Relaxed structures from a DFT study of Zn on In's site in InN (P63mc)

They can include metastable forms, forms that only their symmetry keeps from distorting, and reference structures, such as a clean host or a free molecule. Many lattices were held, and may come from another functional.

A supercell with the defect (35 In, 36 N and 1 Zn atoms, charge -1), relaxed in r2SCAN:
72
Lattice="10.6553 0 0 5.3277 9.2278 0 0 0 11.4581" pbc="T T T"
Zn 10.66 2.055 0.001
N 10.652 2.048 2.081
N 3.55 2.048 2.16
N 7.098 2.048 2.16
N 5.324 5.123 2.167
N 8.875 5.125 2.16
N 12.429 5.125 2.16
N 7.101 8.198 2.16
N 10.652 8.199 2.161
N 14.203 8.198 2.16
In 1.743 1.039 2.809
In 5.324 1.025 2.846
In 8.905 1.039 2.809
In 3.544 4.096 2.849
In 7.104 4.096 2.849
In 10.651 4.065 2.809
In 5.324 7.179 2.849
In 8.873 7.173 2.846
In 12.43 7.173 2.846
N 1.779 1.028 5.001
N 5.331 1.029 5.027
N 8.884 1.028 5
N 3.554 4.103 5.028
N 7.109 4.103 5.028
N 10.659 4.103 5.001
N 5.331 7.182 5.028
N 8.882 7.179 5.027
N 12.436 7.179 5.027
In 3.546 2.048 5.718
In 7.116 2.048 5.718
In 10.659 2.054 5.703
In 5.331 5.13 5.717
In 8.893 5.125 5.718
In 12.425 5.125 5.718
In 7.108 8.217 5.718
In 10.659 8.206 5.72
In 14.21 8.217 5.718
N 3.54 2.042 7.894
N 7.109 2.042 7.893
N 10.652 2.047 7.863
N 5.324 5.123 7.89
N 8.885 5.119 7.894
N 12.419 5.119 7.893
N 7.1 8.209 7.893
N 10.652 8.199 7.895
N 14.203 8.209 7.894
In 1.749 1.035 8.633
In 5.324 1.026 8.591
In 8.898 1.035 8.633
In 3.545 4.096 8.585
In 7.103 4.096 8.585
In 10.652 4.072 8.633
In 5.324 7.178 8.585
In 8.872 7.172 8.592
In 12.431 7.172 8.592
N 5.332 1.037 10.765
N 1.712 1.068 10.789
N 8.952 1.068 10.789
N 10.659 4.026 10.788
N 3.558 4.105 10.756
N 7.105 4.105 10.756
N 5.331 7.177 10.756
N 8.875 7.175 10.765
N 12.443 7.176 10.765
In 3.516 2.047 11.438
In 7.147 2.047 11.438
In 5.331 5.13 11.448
In 8.909 5.1 11.438
In 12.409 5.1 11.438
In 7.094 8.244 11.438
In 10.659 8.206 11.44
In 14.225 8.244 11.438

A supercell with the defect (95 In, 96 N and 1 Zn atoms, charge -1), relaxed in r2SCAN:
192
Lattice="14.2071 0 0 7.1036 12.3037 0 0 0 17.1871" pbc="T T T"
Zn 14.209 2.052 0
N 14.206 2.049 2.08
N 7.103 2.049 2.164
N 10.654 2.05 2.161
N 3.552 2.05 2.161
N 5.329 5.127 2.165
N 8.878 5.126 2.165
N 12.43 5.126 2.161
N 15.983 5.126 2.161
N 7.103 8.2 2.165
N 10.655 8.202 2.163
N 14.206 8.203 2.162
N 17.758 8.202 2.164
N 8.879 11.277 2.161
N 12.431 11.277 2.162
N 15.981 11.277 2.162
N 19.533 11.277 2.161
In 1.745 1.043 2.809
In 5.321 1.026 2.845
In 8.884 1.026 2.845
In 12.462 1.042 2.809
In 3.548 4.099 2.844
In 10.658 4.098 2.843
In 14.207 4.065 2.808
In 12.432 7.17 2.845
In 15.981 7.171 2.845
In 7.103 10.257 2.844
In 10.65 10.256 2.845
In 17.762 10.256 2.845
In 7.103 4.099 2.852
In 5.326 7.177 2.852
In 8.88 7.177 2.852
In 14.206 10.252 2.85
N 1.776 1.027 5.004
N 5.33 1.025 5.024
N 8.879 1.025 5.023
N 12.433 1.027 5.004
N 3.555 4.103 5.022
N 7.105 4.102 5.028
N 10.655 4.103 5.022
N 14.208 4.101 5.003
N 5.329 7.178 5.028
N 8.88 7.178 5.028
N 12.432 7.179 5.023
N 15.984 7.179 5.023
N 7.104 10.252 5.022
N 10.657 10.253 5.023
N 14.208 10.254 5.027
N 17.758 10.253 5.023
In 3.547 2.049 5.701
In 7.105 2.05 5.715
In 10.662 2.049 5.701
In 14.208 2.051 5.696
In 5.327 5.126 5.716
In 8.882 5.126 5.716
In 12.437 5.124 5.701
In 15.979 5.124 5.701
In 7.104 8.206 5.716
In 10.658 8.204 5.715
In 14.208 8.202 5.714
In 17.758 8.204 5.715
In 8.88 11.285 5.701
In 12.431 11.28 5.715
In 15.985 11.28 5.715
In 19.536 11.285 5.701
N 3.551 2.05 7.88
N 7.103 2.049 7.891
N 10.654 2.05 7.88
N 14.206 2.05 7.875
N 5.326 5.125 7.892
N 8.879 5.125 7.892
N 12.43 5.126 7.879
N 15.983 5.126 7.88
N 7.103 8.202 7.892
N 10.655 8.202 7.891
N 14.206 8.201 7.891
N 17.757 8.202 7.891
N 8.879 11.277 7.88
N 12.43 11.278 7.891
N 15.982 11.277 7.891
N 19.534 11.277 7.88
In 1.774 1.025 8.57
In 5.324 1.026 8.582
In 8.881 1.026 8.582
In 12.431 1.025 8.57
In 3.547 4.098 8.579
In 7.103 4.1 8.583
In 10.658 4.098 8.579
In 14.206 4.099 8.57
In 5.326 7.177 8.583
In 8.879 7.177 8.583
In 12.43 7.173 8.582
In 15.982 7.173 8.582
In 7.102 10.257 8.579
In 10.651 10.254 8.582
In 14.206 10.252 8.584
In 17.761 10.254 8.582
N 1.777 1.026 10.741
N 12.432 1.026 10.741
N 14.208 4.102 10.741
N 5.326 1.028 10.756
N 8.882 1.027 10.756
N 3.55 4.1 10.754
N 7.104 4.101 10.757
N 10.659 4.1 10.754
N 5.328 7.178 10.757
N 8.881 7.178 10.757
N 12.432 7.175 10.756
N 15.984 7.175 10.756
N 7.104 10.258 10.754
N 10.653 10.255 10.756
N 14.208 10.254 10.758
N 17.762 10.255 10.756
In 14.208 2.052 11.441
In 5.326 5.126 11.449
In 8.883 5.126 11.449
In 7.104 8.207 11.449
In 3.545 2.049 11.456
In 7.104 2.05 11.452
In 10.664 2.049 11.456
In 12.438 5.122 11.456
In 15.978 5.122 11.456
In 10.657 8.204 11.452
In 14.208 8.201 11.451
In 17.758 8.204 11.452
In 8.879 11.288 11.456
In 12.43 11.28 11.451
In 15.985 11.28 11.451
In 19.537 11.287 11.456
N 3.54 2.046 13.625
N 7.103 2.047 13.624
N 10.665 2.045 13.625
N 14.206 2.05 13.594
N 5.326 5.125 13.621
N 8.88 5.125 13.621
N 12.439 5.118 13.625
N 15.973 5.118 13.625
N 7.103 8.204 13.621
N 10.657 8.203 13.624
N 14.206 8.2 13.624
N 17.756 8.203 13.624
N 8.876 11.29 13.626
N 12.429 11.278 13.624
N 15.983 11.278 13.624
N 19.535 11.29 13.625
In 5.318 1.028 14.32
In 8.886 1.027 14.32
In 3.547 4.098 14.317
In 7.103 4.1 14.315
In 10.659 4.098 14.317
In 5.327 7.177 14.315
In 8.879 7.177 14.315
In 12.432 7.168 14.32
In 15.981 7.168 14.32
In 7.102 10.258 14.317
In 10.647 10.258 14.321
In 14.206 10.252 14.316
In 17.764 10.258 14.32
In 1.75 1.04 14.364
In 12.455 1.039 14.364
In 14.206 4.072 14.363
N 5.318 1.034 16.492
N 8.891 1.033 16.492
N 1.706 1.07 16.517
N 12.504 1.068 16.517
N 14.21 4.019 16.517
N 3.555 4.104 16.486
N 7.105 4.104 16.487
N 10.655 4.103 16.486
N 5.33 7.178 16.487
N 8.879 7.178 16.487
N 12.431 7.164 16.492
N 15.985 7.165 16.492
N 7.104 10.253 16.486
N 10.644 10.261 16.492
N 14.208 10.254 16.489
N 17.772 10.26 16.492
In 3.504 2.046 17.169
In 10.705 2.045 17.169
In 7.105 2.05 17.175
In 5.324 5.125 17.177
In 8.886 5.125 17.177
In 12.463 5.087 17.169
In 15.955 5.088 17.169
In 7.105 8.21 17.177
In 10.658 8.204 17.175
In 14.208 8.195 17.173
In 17.759 8.204 17.175
In 8.861 11.327 17.17
In 12.426 11.283 17.174
In 15.99 11.283 17.173
In 19.555 11.326 17.169

A supercell with the defect (35 In, 36 N and 1 Zn atoms, charge -1), relaxed in HSE06 with r2SCAN's correction to the forces for the k-mesh:
72
Lattice="10.6243 0 0 5.3121 9.2009 0 0 0 11.4247" pbc="T T T"
Zn 10.628 2.048 0
N 10.621 2.042 2.094
N 3.54 2.042 2.155
N 7.077 2.042 2.155
N 5.309 5.108 2.161
N 8.848 5.111 2.155
N 12.393 5.111 2.155
N 7.08 8.173 2.155
N 10.621 8.176 2.156
N 14.162 8.173 2.155
In 1.74 1.035 2.804
In 5.308 1.022 2.838
In 8.877 1.035 2.804
In 3.534 4.084 2.84
In 7.083 4.084 2.84
In 10.62 4.055 2.804
In 5.309 7.158 2.84
In 8.848 7.152 2.838
In 12.394 7.152 2.838
N 1.775 1.025 4.989
N 5.316 1.026 5.013
N 8.857 1.025 4.989
N 3.544 4.092 5.013
N 7.088 4.092 5.013
N 10.628 4.093 4.99
N 5.316 7.161 5.013
N 8.857 7.159 5.013
N 12.399 7.159 5.013
In 3.537 2.043 5.701
In 7.095 2.043 5.701
In 10.628 2.048 5.686
In 5.316 5.115 5.7
In 8.866 5.111 5.701
In 12.39 5.111 5.701
In 7.087 8.192 5.701
In 10.628 8.182 5.703
In 14.169 8.192 5.701
N 10.621 2.041 7.841
N 3.531 2.037 7.87
N 7.086 2.037 7.87
N 5.309 5.108 7.867
N 8.857 5.105 7.87
N 12.384 5.105 7.87
N 7.08 8.183 7.869
N 10.621 8.175 7.872
N 14.162 8.183 7.869
In 1.746 1.031 8.603
In 5.308 1.023 8.566
In 8.87 1.031 8.603
In 3.535 4.084 8.56
In 7.082 4.084 8.56
In 10.621 4.062 8.603
In 5.308 7.157 8.559
In 8.847 7.151 8.567
In 12.394 7.151 8.567
N 5.316 1.033 10.733
N 1.722 1.055 10.75
N 8.91 1.056 10.75
N 3.547 4.093 10.725
N 7.083 4.094 10.725
N 5.316 7.156 10.724
N 8.85 7.155 10.733
N 12.406 7.155 10.733
N 10.627 4.032 10.75
In 3.508 2.041 11.405
In 7.124 2.041 11.405
In 5.315 5.115 11.414
In 8.881 5.087 11.405
In 12.374 5.087 11.405
In 7.074 8.217 11.405
In 10.628 8.182 11.407
In 14.182 8.218 11.405

A supercell with the defect (35 In, 36 N and 1 Zn atoms, charge -1), relaxed in PBEsol with r2SCAN's correction to the forces for the k-mesh:
72
Lattice="10.6145 0 0 5.3072 9.1924 0 0 0 11.4318" pbc="T T T"
Zn 10.618 2.046 0.001
N 10.611 2.039 2.067
N 3.536 2.039 2.154
N 7.071 2.039 2.153
N 5.304 5.103 2.161
N 8.841 5.104 2.153
N 12.38 5.105 2.153
N 7.074 8.166 2.154
N 10.611 8.167 2.155
N 14.148 8.166 2.154
In 1.735 1.035 2.805
In 5.303 1.021 2.842
In 8.871 1.035 2.804
In 10.611 4.048 2.805
In 3.53 4.08 2.843
In 7.077 4.08 2.844
In 8.839 7.145 2.841
In 12.382 7.145 2.842
In 5.303 7.151 2.844
N 1.773 1.026 4.988
N 5.312 1.026 5.014
N 8.851 1.025 4.987
N 3.541 4.088 5.015
N 7.082 4.088 5.015
N 10.619 4.087 4.987
N 5.312 7.155 5.015
N 8.848 7.152 5.014
N 12.389 7.152 5.014
In 3.534 2.041 5.706
In 7.09 2.041 5.706
In 10.619 2.047 5.692
In 5.312 5.111 5.705
In 8.859 5.106 5.706
In 12.378 5.106 5.706
In 7.081 8.186 5.706
In 10.618 8.175 5.708
In 14.156 8.186 5.706
N 10.61 2.039 7.845
N 3.526 2.034 7.874
N 7.081 2.034 7.874
N 5.304 5.104 7.871
N 8.851 5.099 7.874
N 12.371 5.099 7.874
N 7.073 8.178 7.874
N 10.611 8.167 7.875
N 14.148 8.178 7.874
In 1.743 1.031 8.614
In 5.303 1.022 8.573
In 8.863 1.031 8.614
In 3.531 4.081 8.567
In 7.076 4.081 8.566
In 10.611 4.057 8.614
In 8.838 7.145 8.574
In 12.383 7.144 8.573
In 5.303 7.151 8.566
N 5.311 1.033 10.739
N 3.544 4.09 10.73
N 7.078 4.089 10.73
N 8.841 7.148 10.739
N 12.395 7.148 10.739
N 5.311 7.151 10.73
N 1.699 1.068 10.764
N 8.922 1.067 10.765
N 10.619 4.003 10.764
In 3.502 2.039 11.413
In 7.119 2.038 11.413
In 5.311 5.111 11.423
In 8.876 5.079 11.413
In 12.36 5.08 11.413
In 7.067 8.214 11.413
In 10.618 8.174 11.416
In 14.169 8.214 11.413
